Relaxed structures: TaWN2

In TaWN2, every W atom was replaced by V, Cr, Nb or Mo. Each began in the structure of TaWN2, and the atoms and the lattice relaxed within its symmetry.

TaCrN2 (Pmm2), spin-polarized, relaxed in PBE (GPAW):
{"group": "Pmm2", "cell": {"a": 2.778, "b": 2.842, "c": 4.882}, "sites": [["Cr", "1c", 0.5, 0, 0.9946], ["N", "1a", 0, 0, 0.3272], ["N", "1b", 0, 0.5, 0.8422], ["Ta", "1d", 0.5, 0.5, 0.5027]]}

TaCrN2 (Pmm2), held on the lattice of TaWN2, spin-polarized, relaxed in PBE (GPAW):
{"group": "Pmm2", "cell": {"a": 2.89, "b": 2.912, "c": 5.042}, "sites": [["Cr", "1c", 0.5, 0, 0.9885], ["N", "1a", 0, 0, 0.3383], ["N", "1b", 0, 0.5, 0.8369], ["Ta", "1d", 0.5, 0.5, 0.503]]}
